NaScSn2O6 (C2/m)

This crystal was derived from NaBiSn2O6 (C2/m; itself made from NaBiTi2O6 by substitution) by replacing Bi by Sc.

How was it computed?
VASP relaxed the cell in PBE, with PBE PAW potentials (O, Na_pv, Sc_sv, Sn_d), a 520 eV cutoff, Gaussian smearing of 0.02 eV. A copy was also relaxed with the machine-learned potential MACE-MPA-0.

Computing times, on virtual CPUs of a shared server
Method | k-points | One run
PBE (VASP) | 5×5×5 | 4.6 min on 1 CPU
MACE-MPA-0 | n/a | under 1 s on 1 CPU
One run is the wall time to compute the 10-atom cell from scratch, at fixed geometry with those k-points, plus any analysis of its bands, orbitals and charges, which differs between methods.

In PBE, the valence edge lies off the points of symmetry and was only roughly located, which at times puts the hole mass 10% or more off.

Where are the atoms?
The crystal is monoclinic (C2/m). Its primitive cell in JSON:
{"lattice_angstrom": [[5.4108, -2.8101, -0.1259], [5.4108, 2.8101, -0.1259], [-2.2429, 0.0, 4.9296]], "species": ["O", "O", "O", "O", "O", "O", "Na", "Sn", "Sn", "Sc"], "fractional": [[0.8378, 0.8378, 0.0982], [0.1622, 0.1622, 0.9018], [0.8683, 0.3648, 0.3293], [0.6352, 0.1317, 0.6707], [0.1317, 0.6352, 0.6707], [0.3648, 0.8683, 0.3293], [0.5, 0.5, 0.5], [0.7643, 0.7643, 0.3647], [0.2357, 0.2357, 0.6353], [0.0, 0.0, 0.0]]}

What does the calculation predict?
Property | PBE | MACE-MPA-0
Band gap (eV) | 1.91 | n/a
Formation energy (eV/atom) | −2.011 | −2.154
Volume per atom (Å³) | 14.83 | 14.74
Bulk modulus (GPa) | n/a | 58
Harmonic-mean electron mass (m_e) | 0.376 | n/a
Harmonic-mean hole mass (m_e) | 2.61 | n/a

In PBE the gap is indirect; the valence edge is mainly O p; the conduction edge is mainly Sn s, O p and O s.

What is known of its stability?
At 0 K, MACE-MPA-0 finds a vibration that is very soft or unstable.